Crystal record: Zn6Te2SSe3 (C2)

Zn6Te2SSe3 was built from Zn2SSe (P-4m2) by replacing 66.7% of the S by Te in an ordered pattern.

Method
The geometry is from PBEsol (VASP, 450 eV cutoff) under symmetry constraints. Single-point runs followed with the hybrid PBE0@PBE (GPAW). Values from the machine-learned potential PET-OMAD-S+D3(BJ) follow a separate relaxation.

Computing times, on virtual CPUs of a shared server
Method | k-points | One run
PBEsol (VASP) | 5×5×4 | not given
PBE0@PBE (GPAW) | 3×3×2 | 4.2 min on 4 CPUs
PET-OMAD-S+D3(BJ) | n/a | under 1 s on 1 CPU
One run is the wall time to compute the 12-atom cell from scratch, at fixed geometry with those k-points, plus any analysis of its bands, orbitals and charges, which differs between methods.

Spin-orbit coupling is left out of the properties listed below, though the crystal holds Te. The formation energy's elemental references include the S8 molecule.

Structure
The crystal is monoclinic (C2). Its primitive cell in fractional coordinates:
a, b, c = 5.729, 7.018, 8.12 Å; α, β, γ = 73.28°, 90°, 114.09°
Te 0.8362 0.6711 0.3266
Te 0.1651 0.3289 0.6734
S 0.4974 0 0
Zn 0.8844 0.3189 0.929
Zn 0.2752 0.0139 0.2369
Zn 0.5982 0.6819 0.592
Zn 0.5655 0.6811 0.071
Zn 0.9163 0.3181 0.408
Zn 0.2613 0.9861 0.7631
Se 0.8342 0.6662 0.842
Se 0.168 0.3338 0.158
Se 0.4984 0 0.5

Stability
At 0 K, PET-OMAD-S+D3(BJ) finds no imaginary vibration in a supercell of 48 atoms. Its PBEsol energy of mixing from Zn2SSe and Zn2TeSe in the P-4m2 structure is +5 meV/atom.

Properties
Property | Method and value
Band gap (eV) | PBEsol gives 1.11, PBE0@PBE gives 2.88
Formation energy (eV/atom) | PBEsol gives −0.579, PET-OMAD-S+D3(BJ) gives −0.530
Volume per atom (Å³) | PBEsol gives 23.57, PET-OMAD-S+D3(BJ) gives 22.77
Bulk modulus (GPa) | PET-OMAD-S+D3(BJ) gives 64

In PBEsol the gap is direct in this ordered cell; the valence edge is mainly Se p and Te p; the conduction edge is mainly Zn s and Se s.